Relaxed structures: Fe7Co6Ni

One point defect at a time was put into Fe7Co6Ni: Co-on-Fe antisite (site 2 of 4); Co-on-Fe antisite (site 3 of 4); Co vacancy (site 2 of 3). The perfect cell has 28 atoms. Its lattice was held, and the atoms relaxed.

A neutral Co-on-Fe antisite (site 2 of 4) in Fe7Co6Ni (P2/m), 28-atom cell, spin-polarized, relaxed in PBE:
28
Lattice="0 -5.7377 0 6.3429 0 -0.0011 -1.2702 2.8689 8.8735" pbc="T T T"
Ni 3.129 -4.422 0.024
Ni 3.129 -1.316 0.024
Fe 1.256 -2.869 0.62
Fe 1.205 0 0.65
Co 5.691 -4.306 1.259
Co 5.691 -1.431 1.259
Fe 3.808 -2.869 1.843
Fe 3.825 0 1.948
Co 1.908 -4.305 2.521
Co 1.908 -1.433 2.521
Fe 0 -2.869 3.159
Fe 0.003 0 3.171
Co 4.445 -4.294 3.804
Co 4.445 -1.444 3.804
Fe 2.543 -2.869 4.422
Fe 2.541 0 4.443
Co 0.64 -1.424 5.07
Co 0.64 1.424 5.07
Fe 5.083 -2.869 5.702
Fe 5.073 0 5.728
Co 3.179 -1.448 6.338
Co 3.179 1.448 6.338
Fe 1.266 -2.869 6.931
Fe 1.326 0 7.019
Co -0.606 -1.434 7.604
Co -0.606 1.434 7.604
Fe 3.833 -2.869 8.218
Co 3.755 0 8.246

A neutral Co-on-Fe antisite (site 3 of 4) in Fe7Co6Ni (P2/m), 28-atom cell, spin-polarized, relaxed in PBE:
28
Lattice="0 -5.7377 0 6.3429 0 -0.0011 -1.2702 2.8689 8.8735" pbc="T T T"
Fe 1.23 -2.869 0.656
Fe 1.328 0 0.651
Co 5.703 -4.302 1.269
Co 5.703 -1.436 1.269
Fe 3.819 -2.869 1.932
Co 3.781 0 1.852
Co 1.907 -4.288 2.535
Co 1.907 -1.45 2.535
Fe -0.002 -2.869 3.17
Fe -0.011 0 3.155
Co 4.445 -4.303 3.814
Co 4.445 -1.434 3.814
Fe 2.539 -2.869 4.446
Fe 2.552 0 4.413
Co 0.633 -1.441 5.061
Co 0.633 1.441 5.061
Fe 5.072 -2.869 5.717
Fe 5.07 0 5.705
Co 3.168 -1.432 6.353
Co 3.168 1.432 6.353
Fe 1.245 0 6.911
Fe 1.275 -2.869 6.988
Co -0.626 -1.444 7.62
Co -0.626 1.444 7.62
Fe 3.849 0 8.232
Fe 3.765 -2.869 8.288
Ni 1.888 -1.313 8.833
Ni 1.888 1.313 8.833

A neutral Co vacancy (site 2 of 3) in Fe7Co6Ni (P2/m), 28-atom cell, spin-polarized, relaxed in PBE:
27
Lattice="0 -5.7377 0 6.3429 0 -0.0011 -1.2702 2.8689 8.8735" pbc="T T T"
Fe 1.261 -2.866 0.651
Fe 1.261 -0.003 0.651
Co 5.695 -4.303 1.28
Co 5.702 -1.434 1.304
Fe 3.795 -2.863 1.908
Fe 3.795 -0.006 1.908
Co 1.904 -4.303 2.511
Co 1.888 -1.434 2.548
Fe 0.001 -2.919 3.244
Fe 0.001 0.05 3.244
Co 4.396 -4.303 3.799
Co 4.412 -1.434 3.82
Fe 2.479 -2.91 4.464
Fe 2.479 0.041 4.464
Co 0.63 -1.434 5.063
Fe 5.13 -2.909 5.687
Fe 5.13 0.04 5.687
Co 3.188 -1.434 6.34
Co 3.214 1.434 6.362
Fe 1.254 -2.926 6.864
Fe 1.254 0.057 6.864
Co -0.596 -1.434 7.602
Co -0.62 1.434 7.64
Fe 3.836 -2.857 8.242
Fe 3.836 -0.012 8.242
Ni 1.88 -1.434 8.798
Ni 1.91 1.434 8.833
